Relaxed structures: Ru4Rh3Ni

Films of Ru4Rh3Ni with (11-20) faces were cut to different thicknesses. Each has the bulk's composition, and bare surfaces. Indices refer to the conventional cell of the ordered crystal (P-6m2). The in-plane lattice was held at the bulk's, and all atoms relaxed.

The (11-20) surface of Ru4Rh3Ni (P-6m2), 4.0 Å film, spin-polarized, relaxed in r2SCAN:
24
Lattice="16.8808 0 0 0 4.6694 0 0 0 15.6814" pbc="T T F"
Rh 6.383 0.852 6.545
Rh 10.498 0.852 6.545
Ru 2.171 0.866 6.63
Ru 14.71 0.866 6.63
Rh 0 2.227 6.556
Ru 4.253 2.251 6.624
Ru 12.628 2.251 6.624
Ni 8.44 2.287 6.696
Ru 2.173 3.214 7.841
Rh 6.424 3.208 7.841
Rh 10.457 3.208 7.841
Ru 14.707 3.214 7.841
Rh 0 4.53 7.841
Ru 4.275 4.56 7.841
Ni 8.44 4.638 7.841
Ru 12.606 4.56 7.841
Ni 8.44 2.287 8.986
Ru 2.171 0.866 9.051
Rh 6.383 0.852 9.137
Rh 10.498 0.852 9.137
Ru 14.71 0.866 9.051
Rh 0 2.227 9.125
Ru 4.253 2.251 9.058
Ru 12.628 2.251 9.058

The (11-20) surface of Ru4Rh3Ni (P-6m2), 4.0 Å film, spin-polarized, relaxed in PBEsol:
24
Lattice="16.831 0 0 0 4.6454 0 0 0 15.6814" pbc="T T F"
Ru 2.171 0.838 6.618
Ru 14.66 0.838 6.618
Rh 6.36 0.911 6.598
Rh 10.471 0.911 6.598
Rh 0 2.115 6.588
Ru 4.21 2.251 6.62
Ru 12.621 2.251 6.62
Ni 8.415 2.278 6.706
Ru 2.176 3.167 7.841
Rh 6.381 3.239 7.841
Rh 10.45 3.239 7.841
Ru 14.655 3.167 7.841
Rh 0 4.447 7.841
Ru 4.234 4.559 7.841
Ni 8.415 4.579 7.841
Ru 12.597 4.559 7.841
Ni 8.415 2.278 8.976
Ru 2.171 0.838 9.063
Ru 14.66 0.838 9.063
Rh 6.36 0.911 9.083
Rh 10.471 0.911 9.083
Rh 0 2.115 9.093
Ru 4.21 2.251 9.062
Ru 12.621 2.251 9.062

The (11-20) surface of Ru4Rh3Ni (P-6m2), 5.4 Å film, spin-polarized, relaxed in r2SCAN:
32
Lattice="16.8808 0 0 0 4.6694 0 0 0 17.0222" pbc="T T F"
Rh 6.338 0.834 6.53
Rh 10.543 0.834 6.53
Rh 0 2.273 6.535
Ru 2.169 0.86 6.599
Ru 14.712 0.86 6.599
Ru 4.239 2.289 6.608
Ru 12.641 2.289 6.608
Ni 8.44 2.207 6.837
Rh 0 4.598 7.821
Ru 4.238 4.623 7.848
Ni 8.44 4.604 7.784
Ru 12.642 4.623 7.848
Ru 2.161 3.166 7.854
Rh 6.398 3.178 7.856
Rh 10.483 3.178 7.856
Ru 14.72 3.166 7.854
Ru 2.161 0.831 9.168
Rh 6.398 0.843 9.166
Rh 10.483 0.843 9.166
Ru 14.72 0.831 9.168
Rh 0 2.263 9.202
Ru 4.238 2.289 9.175
Ni 8.44 2.269 9.238
Ru 12.642 2.289 9.175
Ni 8.44 4.542 10.185
Ru 2.169 3.195 10.423
Ru 14.712 3.195 10.423
Ru 4.239 4.623 10.414
Ru 12.641 4.623 10.414
Rh 6.338 3.168 10.492
Rh 10.543 3.168 10.492
Rh 0 4.608 10.487

The (11-20) surface of Ru4Rh3Ni (P-6m2), 5.4 Å film, spin-polarized, relaxed in PBEsol:
32
Lattice="16.831 0 0 0 4.6454 0 0 0 17.0222" pbc="T T F"
Rh 6.327 0.82 6.568
Rh 10.504 0.82 6.568
Ru 2.178 0.863 6.613
Ru 14.653 0.863 6.613
Rh 0 2.251 6.569
Ru 4.222 2.289 6.623
Ru 12.609 2.289 6.623
Ni 8.415 2.18 6.863
Ru 2.166 3.159 7.837
Ru 14.665 3.159 7.837
Ni 8.415 4.545 7.774
Rh 0 4.574 7.831
Ru 4.231 4.614 7.834
Ru 12.6 4.614 7.834
Rh 6.362 3.158 7.853
Rh 10.469 3.158 7.853
Ru 2.166 0.836 9.186
Rh 6.362 0.836 9.17
Rh 10.469 0.836 9.17
Ru 14.665 0.836 9.186
Ni 8.415 2.222 9.248
Rh 0 2.251 9.191
Ru 4.231 2.292 9.188
Ru 12.6 2.292 9.188
Ni 8.415 4.502 10.159
Ru 2.178 3.185 10.409
Ru 14.653 3.185 10.409
Ru 4.222 4.612 10.399
Ru 12.609 4.612 10.399
Rh 6.327 3.142 10.454
Rh 10.504 3.142 10.454
Rh 0 4.573 10.453

The (11-20) surface of Ru4Rh3Ni (P-6m2), 6.7 Å film, spin-polarized, relaxed in r2SCAN:
40
Lattice="16.8808 0 0 0 4.6694 0 0 0 18.3629" pbc="T T F"
Ru 2.163 0.808 6.589
Rh 6.367 0.828 6.59
Rh 10.514 0.828 6.59
Ru 14.718 0.808 6.589
Rh 0 2.3 6.583
Ru 4.244 2.326 6.574
Ru 12.637 2.326 6.574
Ni 8.44 2.206 6.821
Ru 2.176 3.158 7.827
Rh 6.379 3.172 7.814
Rh 10.502 3.172 7.814
Ru 14.705 3.158 7.827
Rh 0 4.609 7.819
Ru 4.228 4.637 7.826
Ru 12.653 4.637 7.826
Ni 8.44 4.586 7.884
Ru 2.184 0.774 9.181
Rh 6.382 0.802 9.181
Rh 10.499 0.802 9.181
Ru 14.697 0.774 9.181
Rh 0 2.303 9.181
Ru 4.232 2.341 9.181
Ru 12.649 2.341 9.181
Ni 8.44 2.361 9.181
Ru 2.176 3.158 10.536
Rh 6.379 3.172 10.549
Rh 10.502 3.172 10.549
Ru 14.705 3.158 10.536
Rh 0 4.609 10.544
Ru 4.228 4.637 10.537
Ni 8.44 4.586 10.479
Ru 12.653 4.637 10.537
Ni 8.44 2.206 11.541
Ru 2.163 0.808 11.774
Rh 6.367 0.828 11.773
Rh 10.514 0.828 11.773
Ru 14.718 0.808 11.774
Rh 0 2.3 11.78
Ru 4.244 2.326 11.788
Ru 12.637 2.326 11.788

The (11-20) surface of Ru4Rh3Ni (P-6m2), 6.7 Å film, spin-polarized, relaxed in PBEsol:
40
Lattice="16.831 0 0 0 4.6454 0 0 0 18.3629" pbc="T T F"
Ru 2.188 0.817 6.611
Rh 6.33 0.807 6.607
Rh 10.501 0.807 6.607
Ru 14.643 0.817 6.611
Rh 0 2.279 6.583
Ru 4.205 2.325 6.606
Ru 12.626 2.325 6.606
Ni 8.415 2.176 6.858
Rh 6.351 3.139 7.817
Rh 10.48 3.139 7.817
Ru 2.152 3.156 7.83
Ru 14.679 3.156 7.83
Rh 0 4.594 7.814
Ru 4.239 4.616 7.839
Ru 12.592 4.616 7.839
Ni 8.415 4.547 7.875
Ru 2.185 0.787 9.181
Rh 6.368 0.802 9.181
Rh 10.463 0.802 9.181
Ru 14.646 0.787 9.181
Rh 0 2.288 9.181
Ru 4.214 2.342 9.181
Ni 8.415 2.317 9.181
Ru 12.617 2.342 9.181
Rh 6.351 3.139 10.546
Rh 10.48 3.139 10.546
Ru 2.152 3.156 10.533
Ru 14.679 3.156 10.533
Ni 8.415 4.547 10.488
Rh 0 4.594 10.549
Ru 4.239 4.616 10.524
Ru 12.592 4.616 10.524
Ni 8.415 2.176 11.505
Ru 2.188 0.817 11.751
Rh 6.33 0.807 11.756
Rh 10.501 0.807 11.756
Ru 14.643 0.817 11.751
Rh 0 2.279 11.779
Ru 4.205 2.325 11.757
Ru 12.626 2.325 11.757
